Relaxed structures from a DFT study of Sb on Hf's site in HfSiO4 (I41/amd)

They can include metastable forms and reference structures, such as a clean host or a free molecule. Learned potentials proposed many of the starting structures, and made any amorphous part.

A periodic cell (Hf15O64SbSi16, charge +1), relaxed in r2SCAN:
96
Lattice="6.5812 -6.5812 5.9708 6.5812 6.5812 5.9708 -6.5812 -6.5812 5.9708" pbc="T T T"
O -1.215 -1.647 2.649
O 1.216 -1.646 2.651
Si 0 -1.646 3.731
Hf 3.289 1.644 3.728
O 3.316 -2.862 4.151
O 3.316 -0.43 4.151
O 0 -2.861 4.813
O 0 -0.431 4.813
Hf -0.001 -4.936 5.227
Si 3.325 -1.646 5.221
O -4.512 -4.933 5.638
O -2.075 -4.935 5.635
O 2.076 -4.935 5.634
O 4.511 -4.933 5.637
O 2.076 1.643 5.634
O 4.512 1.641 5.637
O 2.12 -1.647 6.313
O 4.565 -1.646 6.323
Si -3.292 -4.936 6.717
Si 3.292 -4.936 6.716
Hf -0.001 -1.645 6.707
Sb 6.584 -1.647 6.718
Si 3.292 1.643 6.715
Hf 6.584 4.937 6.728
O 0.001 -6.154 7.125
O 6.581 -6.107 7.12
O 0.001 -3.715 7.13
O 6.581 -3.663 7.11
O 6.581 0.372 7.111
O 6.581 2.816 7.121
O -3.291 -6.153 7.797
O 3.292 -6.152 7.798
O -3.294 -3.716 7.795
O 3.294 -3.717 7.795
O 3.295 0.424 7.795
O 3.293 2.859 7.798
Hf -3.291 -8.228 8.205
Hf 3.291 -8.227 8.209
Si 0 -4.937 8.203
Si 6.582 -4.902 8.211
Hf 3.269 -1.646 8.227
Si 6.582 1.611 8.212
O -1.215 -8.226 8.631
O 1.215 -8.227 8.631
O -1.212 -1.647 8.619
O 1.212 -1.647 8.618
O 5.384 -1.645 8.581
O 7.777 -1.644 8.579
O -1.212 -4.943 9.291
O 1.212 -4.943 9.289
O 5.365 -4.912 9.282
O 7.797 -4.913 9.282
O 5.365 1.62 9.282
O 7.798 1.62 9.283
Si 0 -8.228 9.7
Hf 3.291 -4.936 9.704
Si 0 -1.646 9.702
Si 6.581 -1.646 9.702
Hf 3.289 1.643 9.704
Hf 9.874 1.644 9.699
O 3.267 -9.444 10.121
O 3.267 -7.01 10.121
O 3.295 -2.859 10.113
O 9.867 -2.858 10.113
O 3.296 -0.433 10.114
O 9.867 -0.435 10.113
O -0.001 -9.424 10.823
O 0 -7.034 10.826
O -0.001 -2.858 10.785
O 6.582 -2.86 10.772
O 0 -0.435 10.786
O 6.582 -0.432 10.773
Hf 0.001 -11.54 11.179
Si 3.258 -8.227 11.191
Hf 0.003 -4.915 11.179
Hf 6.58 -4.937 11.196
Si 3.29 -1.646 11.199
Si 9.873 -1.646 11.2
O 2.07 -4.941 11.61
O 4.506 -4.938 11.606
O 2.018 -8.228 12.291
O 4.462 -8.228 12.282
O 2.071 -1.647 12.274
O 4.508 -1.646 12.277
O 8.656 -1.646 12.279
O 11.093 -1.647 12.274
Si 3.29 -4.938 12.688
Hf 6.581 -1.648 12.688
O 6.582 -6.157 13.099
O 6.582 -3.72 13.097
O 3.286 -6.159 13.765
O 3.289 -3.721 13.769
Hf 3.312 -8.228 14.193
Si 6.581 -4.937 14.174
O 5.37 -4.933 15.261
O 7.793 -4.932 15.261

A periodic cell (Hf15O64SbSi16, charge -1), relaxed in r2SCAN:
96
Lattice="6.5812 -6.5812 5.9708 6.5812 6.5812 5.9708 -6.5812 -6.5812 5.9708" pbc="T T T"
O -1.22 -1.644 2.661
O 1.229 -1.647 2.661
Si 0.004 -1.65 3.729
Hf 3.301 1.642 3.729
O 3.283 -2.869 4.132
O 3.291 -0.433 4.134
O 0.002 -2.875 4.795
O 0.005 -0.427 4.799
Hf 0.004 -4.94 5.23
Si 3.242 -1.652 5.212
O -4.499 -4.942 5.628
O -2.068 -4.936 5.64
O 2.077 -4.939 5.641
O 4.507 -4.943 5.628
O 2.079 1.634 5.639
O 4.51 1.643 5.629
O 4.39 -1.658 6.342
O 2.012 -1.649 6.271
Si -3.288 -4.938 6.713
Si 3.298 -4.94 6.714
Hf 0.005 -1.651 6.716
Sb 6.591 -1.647 6.711
Si 3.299 1.636 6.714
Hf 6.586 4.933 6.711
O 0.005 -6.154 7.14
O 6.587 -3.846 7.087
O 0.005 -3.723 7.12
O 6.597 0.551 7.083
O 6.585 -6.22 7.153
O 6.583 2.926 7.157
O -3.292 -6.16 7.786
O 3.302 -6.161 7.788
O -3.28 -3.731 7.802
O 3.289 -3.73 7.799
O 3.291 0.425 7.798
O 3.3 2.857 7.788
Hf -3.288 -8.233 8.198
Hf 3.298 -8.234 8.195
Si 6.586 -4.994 8.217
Si 0.005 -4.932 8.209
Hf 3.297 -1.652 8.208
Si 6.587 1.697 8.216
O -1.221 -8.229 8.582
O 1.231 -8.237 8.585
O -1.212 -1.652 8.622
O 1.221 -1.65 8.621
O 5.3 -1.649 8.768
O 7.872 -1.646 8.766
O 5.369 -4.953 9.297
O 7.805 -4.955 9.295
O -1.221 -4.906 9.271
O 1.231 -4.905 9.272
O 5.37 1.644 9.294
O 7.804 1.653 9.296
Si 0.004 -8.231 9.656
Hf 3.291 -4.937 9.697
Si 6.587 -1.65 9.741
Si 0.006 -1.649 9.699
Hf 3.295 1.636 9.698
Hf 9.88 1.636 9.701
O 3.313 -9.45 10.101
O 3.299 -7.014 10.105
O 3.262 -2.878 10.125
O 9.909 -2.877 10.127
O 3.259 -0.423 10.128
O 9.914 -0.425 10.126
O -0.003 -9.518 10.63
O 0.008 -6.946 10.632
O 0.006 -2.865 10.776
O 6.589 -2.877 10.813
O 0.005 -0.432 10.776
O 6.585 -0.426 10.816
Hf 0.002 -11.521 11.191
Si 3.35 -8.235 11.181
Hf 0.005 -4.941 11.187
Hf 6.587 -4.943 11.202
Si 3.286 -1.651 11.188
Si 9.886 -1.651 11.19
O 2.083 -4.932 11.598
O 4.514 -4.95 11.611
O 4.576 -8.227 12.244
O 2.2 -8.249 12.31
O 2.078 -1.652 12.277
O 4.508 -1.654 12.258
O 11.096 -1.653 12.277
O 8.664 -1.649 12.259
Si 3.292 -4.945 12.684
Hf 6.586 -1.65 12.684
O 6.588 -6.16 13.092
O 6.585 -3.728 13.111
O 3.293 -6.156 13.769
O 3.292 -3.725 13.759
Hf 3.295 -8.234 14.181
Si 6.586 -4.951 14.18
O 5.358 -4.978 15.24
O 7.812 -4.972 15.243

A periodic cell (Hf15O64SbSi16, atomic moments summing to 0.9 μB), relaxed in r2SCAN:
96
Lattice="6.5812 -6.5812 5.9708 6.5812 6.5812 5.9708 -6.5812 -6.5812 5.9708" pbc="T T T"
O -1.218 -1.644 2.655
O 1.22 -1.643 2.655
Si 0 -1.644 3.731
Hf 3.295 1.649 3.733
O 3.293 -2.862 4.141
O 3.294 -0.425 4.141
O 0 -2.862 4.807
O 0 -0.424 4.806
Hf 0 -4.933 5.231
Si 3.273 -1.643 5.215
O -4.507 -4.935 5.634
O -2.073 -4.931 5.639
O 2.074 -4.931 5.639
O 4.509 -4.935 5.634
O 2.074 1.644 5.638
O 4.509 1.648 5.635
O 2.059 -1.643 6.295
O 4.46 -1.644 6.337
Si -3.292 -4.933 6.716
Si 3.293 -4.933 6.716
Hf 0.001 -1.643 6.713
Sb 6.581 -1.643 6.714
Si 3.293 1.645 6.716
Hf 6.581 4.936 6.719
O 6.582 -6.165 7.136
O 0.001 -6.15 7.135
O 6.582 -3.765 7.095
O 0.001 -3.713 7.127
O 6.583 0.476 7.101
O 6.583 2.876 7.135
O -3.294 -6.151 7.794
O 3.295 -6.152 7.793
O -3.288 -3.718 7.799
O 3.289 -3.717 7.799
O 3.289 0.43 7.799
O 3.294 2.865 7.794
Hf -3.291 -8.225 8.204
Hf 3.292 -8.225 8.202
Si 6.582 -4.951 8.216
Si 0.001 -4.929 8.207
Hf 3.28 -1.644 8.219
Si 6.582 1.663 8.217
O -1.22 -8.224 8.605
O 1.222 -8.224 8.605
O -1.214 -1.643 8.622
O 1.215 -1.643 8.622
O 5.337 -1.646 8.682
O 7.827 -1.645 8.682
O -1.219 -4.92 9.282
O 1.22 -4.92 9.283
O 5.364 -4.931 9.291
O 7.8 -4.931 9.29
O 5.364 1.646 9.292
O 7.8 1.646 9.292
Si 0.001 -8.223 9.676
Hf 3.289 -4.933 9.7
Si 0 -1.644 9.701
Si 6.582 -1.643 9.726
Hf 3.289 1.645 9.701
Hf 9.874 1.645 9.703
O 3.289 -9.442 10.112
O 3.289 -7.006 10.112
O 3.276 -2.864 10.121
O 9.887 -2.863 10.12
O 3.277 -0.424 10.121
O 9.887 -0.424 10.121
O 0.001 -9.467 10.724
O 0.001 -6.98 10.723
O 0.001 -2.859 10.781
O 6.582 -2.864 10.798
O 0.001 -0.429 10.781
O 6.582 -0.422 10.798
Hf 0 -11.526 11.183
Si 3.308 -8.224 11.187
Hf -0.001 -4.923 11.184
Hf 6.582 -4.935 11.201
Si 3.287 -1.644 11.196
Si 9.877 -1.644 11.195
O 2.074 -4.934 11.604
O 4.508 -4.937 11.608
O 2.122 -8.225 12.308
O 4.522 -8.224 12.267
O 2.072 -1.644 12.277
O 4.506 -1.644 12.269
O 8.657 -1.644 12.268
O 11.093 -1.644 12.276
Si 3.29 -4.936 12.686
Hf 6.582 -1.643 12.687
O 6.582 -6.153 13.097
O 6.582 -3.719 13.105
O 3.292 -6.151 13.769
O 3.288 -3.718 13.764
Hf 3.303 -8.225 14.191
Si 6.582 -4.938 14.178
O 5.363 -4.948 15.254
O 7.801 -4.947 15.254

A periodic cell (Hf41O168SbSi42, charge +1), relaxed in r2SCAN:
252
Lattice="-13.1625 0 5.9708 -6.5812 -13.1625 0 3.2906 3.2906 14.927" pbc="T T T"
O -4.57 -8.226 0.349
Si -3.293 -4.938 0.746
O -6.581 -12.671 1.146
O -6.582 -10.238 1.144
O -9.872 -12.729 1.828
O -3.299 -6.159 1.823
O -3.291 -3.723 1.827
Si -6.582 -11.475 2.248
Si -6.581 -4.977 2.247
Hf -3.29 -1.645 2.236
O -7.779 -8.226 2.617
O -5.386 -8.226 2.616
O -5.367 -1.661 2.647
O -1.213 -1.628 2.646
O -11.947 -11.512 3.321
O -7.802 -11.483 3.313
O -7.801 -4.969 3.313
O -5.362 -4.969 3.313
Hf -9.878 -11.52 3.732
Si -6.583 -8.226 3.74
Hf -9.877 -4.932 3.732
Hf -3.284 -4.931 3.73
Si -6.582 -1.654 3.731
O -9.865 -9.437 4.144
O -9.865 -7.015 4.144
O -3.301 -7.015 4.143
O -9.871 -2.863 4.146
O -3.289 -2.86 4.141
O -3.291 -0.429 4.142
O -13.181 -9.442 4.816
O -6.582 -9.442 4.808
O -13.18 -7.014 4.816
O -6.582 -7.01 4.808
O -6.582 -2.871 4.808
O -6.581 -0.435 4.808
O 0.001 -0.418 4.808
Hf -13.165 -11.521 5.226
Hf -6.581 -11.519 5.231
Si -9.875 -8.226 5.234
Hf -13.165 -4.934 5.226
Hf -6.582 -4.933 5.229
Si -9.872 -1.645 5.225
Si -3.29 -1.645 5.224
O -17.677 -11.508 5.639
O -15.242 -11.516 5.635
O -11.088 -11.511 5.636
O -8.657 -11.515 5.634
O -11.088 -4.941 5.637
O -8.656 -4.937 5.635
O -4.505 -4.936 5.633
O -2.073 -4.939 5.632
O -15.3 -8.225 6.318
O -11.097 -8.225 6.303
O -8.656 -8.225 6.308
O -4.513 -8.226 6.307
O -11.091 -1.638 6.303
O -8.655 -1.645 6.305
O -4.507 -1.647 6.302
O -2.073 -1.644 6.303
Si -16.456 -11.514 6.717
Si -9.872 -11.514 6.717
Hf -13.17 -8.225 6.712
Hf -6.583 -8.226 6.728
Si -9.872 -4.936 6.717
Si -3.288 -4.936 6.713
Hf -13.161 -1.641 6.724
Hf -6.581 -1.644 6.718
O -13.171 -10.296 7.13
O -6.582 -10.301 7.13
O -13.17 -6.15 7.129
O -6.579 -6.151 7.128
O -13.163 -3.714 7.13
O -6.578 -3.721 7.129
O -6.581 0.432 7.127
O 0.002 0.431 7.13
O -16.462 -10.292 7.794
O -9.87 -10.297 7.797
O -9.87 -6.152 7.798
O -3.291 -6.151 7.795
O -9.872 -3.718 7.795
O -3.288 -3.722 7.794
O -9.874 0.435 7.799
O -3.29 0.431 7.796
Si -13.163 -11.514 8.209
Hf -16.432 -8.226 8.231
Hf -9.874 -8.225 8.215
Hf -3.288 -8.229 8.21
Si -13.162 -4.933 8.209
Si -6.58 -4.935 8.21
Hf -9.869 -1.643 8.209
Hf -3.289 -1.642 8.206
Si 0 1.646 8.213
O -14.376 -8.225 8.622
O -11.949 -8.224 8.617
O -7.795 -8.225 8.625
O -5.365 -8.223 8.625
O -11.948 -1.628 8.616
O -7.795 -1.644 8.622
O -5.362 -1.647 8.621
O -1.215 -1.647 8.62
O -18.525 -11.483 9.285
O -14.38 -11.513 9.289
O -11.947 -11.514 9.289
O -14.379 -4.938 9.288
O -11.946 -4.934 9.29
O -7.795 -4.937 9.29
O -5.363 -4.938 9.291
O -1.216 1.648 9.291
O 1.217 1.646 9.291
Hf -16.448 -11.521 9.703
Hf -9.873 -11.515 9.701
Si -13.157 -8.224 9.705
Si -6.58 -8.225 9.707
Hf -9.872 -4.934 9.701
Hf -3.288 -4.935 9.691
Si -13.161 -1.636 9.702
Si -6.578 -1.645 9.702
Si 0.001 -1.647 9.701
O -16.463 -9.437 10.114
O -9.873 -9.44 10.116
O -9.87 -7.009 10.116
O -3.289 -7.006 10.113
O -9.871 -2.86 10.112
O -3.289 -2.867 10.112
O -9.873 -0.428 10.116
O -3.289 -0.428 10.114
O -13.162 -9.441 10.783
O -6.577 -9.441 10.787
O -13.162 -7.008 10.782
O -6.579 -7.009 10.787
O -13.162 -2.855 10.779
O -6.578 -2.861 10.783
O -6.576 -0.429 10.784
O -0.003 -0.432 10.784
Si -16.456 -8.226 11.203
Si -9.871 -8.225 11.197
Si -3.29 -8.224 11.188
Hf -13.157 -4.933 11.194
Hf -6.582 -4.934 11.191
Si -9.872 -1.646 11.195
Si -3.29 -1.648 11.186
Hf -6.579 1.647 11.195
Hf 0 1.644 11.195
O -17.668 -11.516 11.606
O -15.237 -11.513 11.607
O -11.08 -4.935 11.611
O -8.644 -4.935 11.611
O -4.505 -4.936 11.612
O -2.073 -4.936 11.612
O -4.506 1.645 11.609
O -2.073 1.647 11.609
O 2.074 1.645 11.608
O -15.238 -8.226 12.277
O -11.085 -8.224 12.28
O -8.654 -8.225 12.276
O -4.501 -8.216 12.277
O -4.501 -1.656 12.276
O -2.079 -1.655 12.276
O -11.086 -1.647 12.277
O -8.654 -1.648 12.274
Hf -13.159 -8.227 12.689
Hf -6.585 -8.232 12.69
Si -9.862 -4.936 12.688
Si -3.29 -4.936 12.68
Hf -13.16 -1.645 12.689
Hf -6.584 -1.64 12.687
Hf 0.004 -1.641 12.687
Si -9.871 1.646 12.688
Si -3.289 1.651 12.687
O -13.16 -10.301 13.102
O -6.577 -10.301 13.103
O -13.161 -6.152 13.099
O -6.548 -6.155 13.108
O -13.161 -3.719 13.098
O -6.548 -3.717 13.107
O -6.577 0.428 13.101
O -0.003 0.428 13.102
O -16.455 -10.301 13.768
O -9.87 -10.303 13.774
O -9.854 -6.149 13.774
O -3.29 -6.133 13.803
O -9.854 -3.723 13.774
O -3.291 -3.74 13.803
O -9.869 0.429 13.768
O -3.289 0.432 13.768
Hf -9.87 -8.229 14.182
Hf -3.29 -8.249 14.16
Si -13.157 -4.936 14.177
Si -6.54 -4.936 14.174
Hf -9.869 -1.645 14.181
Hf -3.291 -1.624 14.159
Si -6.579 1.644 14.181
Si 0.001 1.645 14.182
O -14.378 -8.225 14.593
O -11.943 -8.225 14.596
O -7.792 -8.225 14.592
O -5.357 -8.217 14.597
O -5.357 -1.654 14.596
O -1.224 -1.654 14.595
O -11.943 -1.647 14.594
O -7.792 -1.649 14.591
O -14.372 -4.936 15.262
O -11.939 -4.937 15.258
O -7.736 -4.937 15.275
O -5.303 -4.936 15.277
O -7.795 1.643 15.262
O -5.361 1.638 15.261
O -1.217 1.639 15.261
O 1.218 1.651 15.262
Si -13.162 -8.227 15.673
Si -6.578 -8.224 15.674
Hf -9.867 -4.938 15.665
Sb -3.291 -4.935 15.674
Si -6.578 -1.65 15.673
Hf -9.871 1.642 15.673
Hf -3.29 1.641 15.679
O -16.452 -9.443 16.086
O -9.869 -9.449 16.088
O -9.865 -7.01 16.086
O -9.865 -2.869 16.087
O -3.291 -2.924 16.07
O -3.29 -0.491 16.073
O -9.87 -0.433 16.085
O -13.165 -9.443 16.754
O -13.164 -7.011 16.756
O -6.574 -7.003 16.752
O -13.163 -2.862 16.754
O -6.573 -2.871 16.75
O -6.58 -0.436 16.756
Si -9.871 -8.229 17.166
Hf -13.16 -4.937 17.16
Hf -6.605 -4.936 17.189
Si -9.871 -1.65 17.165
Hf -6.583 1.642 17.164
O -11.097 -4.938 17.577
O -8.666 -4.938 17.582
O -8.655 1.643 17.58
O -4.504 1.628 17.573
O -15.242 -8.218 18.248
O -11.088 -8.226 18.245
O -8.656 -1.653 18.248
O -11.088 -1.649 18.245
Hf -13.158 -8.233 18.659
Si -9.887 -4.938 18.661
Si -9.873 1.639 18.658
O -13.195 -6.155 19.077
O -13.195 -3.717 19.076
O -6.583 2.86 19.07
O -9.873 0.429 19.744
O -9.873 2.858 19.74
Si -13.204 -4.936 20.143
O -11.951 -1.647 20.561

A periodic cell (Hf41O168SbSi42, charge -1), relaxed in r2SCAN:
252
Lattice="-13.1625 0 5.9708 -6.5812 -13.1625 0 3.2906 3.2906 14.927" pbc="T T T"
O -4.369 -8.231 0.38
Si -3.291 -4.937 0.747
O -6.58 -10.441 1.115
O -6.58 -12.825 1.191
O -9.864 -12.737 1.823
O -3.28 -6.145 1.837
O -3.297 -3.717 1.825
Si -6.58 -11.59 2.244
Si -6.582 -4.863 2.243
Hf -3.29 -1.645 2.24
O -1.221 -1.675 2.66
O -5.359 -1.615 2.661
O -7.86 -8.227 2.791
O -5.297 -8.228 2.79
O -11.946 -11.521 3.319
O -7.794 -11.542 3.329
O -7.796 -4.911 3.328
O -5.368 -4.911 3.329
Hf -9.87 -11.514 3.733
Hf -9.872 -4.939 3.732
Hf -3.294 -4.939 3.734
Si -6.579 -1.63 3.733
Si -6.578 -8.227 3.772
O -9.87 -2.863 4.143
O -3.293 -2.863 4.147
O -3.285 -0.428 4.147
O -9.9 -9.453 4.163
O -9.901 -7 4.163
O -3.254 -7.001 4.164
O -13.135 -9.447 4.805
O -13.134 -7.007 4.805
O -6.581 -2.851 4.81
O -6.581 -0.42 4.82
O -0.002 -0.44 4.811
O -6.576 -9.45 4.852
O -6.578 -7.004 4.851
Hf -13.16 -11.512 5.227
Hf -6.58 -11.518 5.23
Si -9.868 -8.227 5.226
Hf -13.162 -4.945 5.223
Hf -6.583 -4.936 5.229
Si -9.871 -1.649 5.224
Si -3.291 -1.645 5.224
O -17.659 -11.529 5.628
O -15.23 -11.514 5.644
O -11.088 -11.525 5.641
O -8.653 -11.516 5.642
O -11.09 -4.927 5.641
O -8.657 -4.934 5.642
O -4.509 -4.935 5.641
O -2.075 -4.928 5.642
O -15.147 -8.226 6.274
O -11.073 -8.228 6.32
O -8.651 -8.227 6.306
O -4.497 -8.228 6.308
O -11.086 -1.66 6.305
O -8.655 -1.646 6.303
O -4.507 -1.643 6.303
O -2.075 -1.646 6.304
Si -16.452 -11.519 6.718
Si -9.87 -11.517 6.718
Hf -13.136 -8.231 6.725
Hf -6.576 -8.227 6.725
Si -9.873 -4.936 6.719
Si -3.293 -4.935 6.718
Hf -13.163 -1.673 6.711
Hf -6.582 -1.643 6.715
O -13.15 -10.305 7.134
O -6.58 -10.304 7.144
O -13.152 -6.161 7.134
O -6.588 -6.15 7.141
O -13.165 -3.736 7.129
O -6.589 -3.716 7.127
O -6.582 0.427 7.136
O 0.002 0.425 7.131
O -16.439 -10.312 7.81
O -9.869 -10.302 7.8
O -9.873 -6.152 7.798
O -3.293 -6.153 7.795
O -9.871 -3.722 7.801
O -3.295 -3.717 7.795
O -9.875 0.422 7.794
O -3.29 0.429 7.795
Si -13.16 -11.52 8.213
Hf -16.45 -8.228 8.213
Hf -9.864 -8.227 8.211
Hf -3.288 -8.228 8.21
Si -13.163 -4.947 8.212
Si -6.589 -4.931 8.209
Hf -9.875 -1.647 8.211
Hf -3.292 -1.644 8.21
Si 0.002 1.639 8.214
O -14.368 -8.232 8.623
O -11.934 -8.23 8.638
O -7.796 -8.227 8.625
O -5.362 -8.23 8.625
O -11.942 -1.675 8.632
O -7.8 -1.646 8.621
O -5.367 -1.643 8.621
O -1.217 -1.644 8.621
O -18.528 -11.544 9.3
O -14.375 -11.522 9.293
O -11.943 -11.518 9.292
O -14.378 -4.938 9.292
O -11.946 -4.941 9.289
O -7.803 -4.93 9.293
O -5.37 -4.928 9.279
O -1.215 1.636 9.291
O 1.218 1.64 9.292
Hf -16.453 -11.515 9.704
Si -13.159 -8.231 9.706
Si -6.579 -8.229 9.703
Hf -9.875 -4.936 9.705
Hf -3.297 -4.936 9.696
Si -13.164 -1.66 9.704
Si -6.584 -1.644 9.7
Si -0.001 -1.644 9.701
Hf -3.288 1.645 9.702
O -16.416 -9.454 10.136
O -9.865 -9.443 10.118
O -9.867 -7.009 10.118
O -3.291 -7.017 10.113
O -9.869 -2.863 10.119
O -3.292 -2.853 10.112
O -9.869 -0.43 10.114
O -3.292 -0.424 10.104
O -13.161 -9.446 10.786
O -6.589 -9.447 10.779
O -13.162 -7.014 10.784
O -6.581 -7.011 10.778
O -13.163 -2.871 10.788
O -6.585 -2.859 10.778
O -6.589 -0.426 10.778
O 0.009 -0.427 10.778
Si -16.441 -8.227 11.199
Si -9.869 -8.226 11.196
Si -3.29 -8.236 11.192
Hf -13.168 -4.94 11.194
Hf -6.583 -4.935 11.19
Si -9.871 -1.644 11.195
Si -3.292 -1.635 11.192
Hf -6.581 1.643 11.197
Hf 0.002 1.644 11.196
O -17.668 -11.522 11.612
O -15.233 -11.527 11.612
O -11.098 -4.936 11.601
O -8.667 -4.935 11.61
O -4.516 -4.934 11.569
O -2.072 -4.936 11.569
O -4.506 1.647 11.607
O -2.074 1.647 11.607
O 2.076 1.645 11.607
O -4.517 -8.263 12.256
O -15.23 -8.227 12.288
O -11.089 -8.227 12.271
O -8.654 -8.223 12.276
O -11.09 -1.64 12.271
O -8.657 -1.642 12.276
O -4.518 -1.609 12.256
O -2.066 -1.609 12.256
Si -3.294 -4.935 12.649
Hf -13.161 -8.228 12.69
Hf -6.577 -8.226 12.687
Si -9.888 -4.933 12.686
Hf -13.163 -1.648 12.685
Hf -6.578 -1.645 12.686
Hf -0.005 -1.647 12.687
Si -9.87 1.642 12.689
Si -3.29 1.65 12.687
O -13.162 -10.3 13.102
O -6.586 -10.302 13.099
O -13.163 -6.154 13.099
O -6.606 -6.149 13.089
O -13.162 -3.72 13.1
O -6.605 -3.72 13.089
O -6.585 0.431 13.1
O 0.005 0.43 13.098
O -3.293 -6.218 13.63
O -3.291 -3.653 13.63
O -16.451 -10.303 13.765
O -9.872 -10.288 13.758
O -9.904 -6.154 13.758
O -9.905 -3.712 13.757
O -9.872 0.427 13.769
O -3.29 0.44 13.769
Hf -9.872 -8.216 14.18
Hf -3.29 -8.229 14.178
Si -13.171 -4.937 14.176
Si -6.653 -4.935 14.174
Hf -9.874 -1.647 14.18
Hf -3.291 -1.643 14.178
Si -6.582 1.646 14.181
Si 0 1.645 14.18
O -14.377 -8.23 14.597
O -11.946 -8.226 14.591
O -7.802 -8.22 14.598
O -5.374 -8.238 14.582
O -11.948 -1.644 14.59
O -7.803 -1.648 14.597
O -5.375 -1.633 14.582
O -1.207 -1.631 14.582
O -14.389 -4.936 15.246
O -7.89 -4.933 15.223
O -11.962 -4.936 15.263
O -5.505 -4.936 15.303
O -7.798 1.644 15.259
O 1.215 1.633 15.259
O -5.366 1.656 15.259
O -1.215 1.657 15.258
Si -13.16 -8.228 15.674
Si -6.581 -8.226 15.673
Hf -9.896 -4.932 15.68
Sb -3.288 -4.937 15.674
Si -6.582 -1.644 15.673
Hf -9.87 1.646 15.672
Hf -3.29 1.673 15.668
O -3.288 -2.721 16.042
O -16.45 -9.448 16.075
O -9.874 -9.427 16.084
O -9.883 -7.003 16.09
O -9.884 -2.856 16.086
O -9.874 -0.427 16.087
O -3.292 -0.337 16.118
O -13.162 -7.01 16.75
O -13.165 -2.861 16.748
O -6.577 -0.423 16.748
O -13.154 -9.444 16.752
O -6.593 -7.019 16.763
O -6.593 -2.851 16.763
Si -9.874 -8.217 17.17
Hf -13.17 -4.936 17.162
Hf -6.578 -4.935 17.166
Si -9.875 -1.642 17.167
Hf -6.577 1.647 17.168
O -11.089 -4.933 17.588
O -8.655 -4.934 17.57
O -8.653 1.643 17.577
O -4.51 1.675 17.588
O -15.227 -8.261 18.229
O -11.089 -8.223 18.249
O -11.091 -1.647 18.247
O -8.657 -1.639 18.243
Hf -13.166 -8.227 18.66
Si -9.86 -4.936 18.658
Si -9.87 1.642 18.657
O -13.141 -6.151 19.063
O -13.145 -3.721 19.064
O -6.58 2.86 19.074
O -9.872 0.418 19.73
O -9.871 2.852 19.74
Si -13.092 -4.936 20.148
O -11.941 -1.652 20.569
